HfZrTaTe6 (Cm)

This crystal was modelled from Hf2VTe6 (C2/m) by replacing V by Ta, then replacing 50% of the Hf by Zr in an ordered pattern.

How was it computed?
Structure relaxed by r2SCAN+D3(BJ) in our DFT code. Relaxed separately: the hybrid HSE06+D3(BJ) (our DFT code) and rVV10 (our DFT code).

Computing times, on virtual CPUs of a shared AMD EPYC server
Method | k-points | One run
r2SCAN+D3(BJ) (our DFT code) | 8×4×8 | 2.6 min on 2 CPUs
r2SCAN+D3(BJ) (VASP) | 8×4×8 | not given
rVV10 (our DFT code) | 8×4×8 | 3.4 min on 1 CPU
SCAN+rVV10 (VASP) | 8×4×8 | not given
r2SCAN (our DFT code) | 8×4×8 | 2.4 min on 2 CPUs
HISS (our DFT code) | 8×4×8 | 98 s on 12 CPUs
HSE06+D3(BJ) (our DFT code) | 8×4×8 | 91 s on 12 CPUs
One run is the wall time to compute the 9-atom cell from scratch, at fixed geometry with those k-points, plus any analysis of its bands, orbitals and charges, which differs between methods.

HSE06+D3(BJ) (our DFT code): In tests on layered crystals, this functional made a layer's own lattice about 1% too small, and put the layers about 3% too close. HSE06+D3(BJ) tends to make a metal's bands too wide and its moments too large, so a GGA is often nearer to measurement. The density of states is a broadened average over interpolated bands, and can be 20% or more from the value at the Fermi level itself.

Where are the atoms?
The crystal is monoclinic (Cm). Its primitive cell in JSON:
{"lattice_angstrom": [[0.0, 3.86, 0.0], [-2.9426, 0.0, 7.7678], [8.9168, -1.93, 0.3218]], "species": ["Ta", "Te", "Te", "Te", "Te", "Te", "Te", "Zr", "Hf"], "fractional": [[0.9989, 0.9976, 0.9978], [0.165, 0.0769, 0.3301], [0.8346, 0.9278, 0.6691], [0.1637, 0.5855, 0.3274], [0.8351, 0.411, 0.6703], [0.497, 0.2433, 0.9941], [0.5045, 0.7557, 0.0091], [0.3349, 0.6702, 0.6698], [0.6662, 0.3321, 0.3323]]}

What does the calculation predict?
Formation energy (eV/atom): r2SCAN+D3(BJ) gives −0.781, HSE06+D3(BJ) gives −0.773, rVV10 gives −0.585
Volume per atom (Å³): r2SCAN+D3(BJ) gives 30.11, HSE06+D3(BJ) gives 27.30, rVV10 gives 30.87
Density of states within 0.4 eV of E_F (states/eV per atom): r2SCAN+D3(BJ) gives 0.43, HSE06+D3(BJ) gives 0.36, rVV10 gives 0.49

It has no band gap in r2SCAN+D3(BJ), and the states at the Fermi level are mainly Ta d, Te p and Zr d. It has none in HISS or HSE06+D3(BJ) either.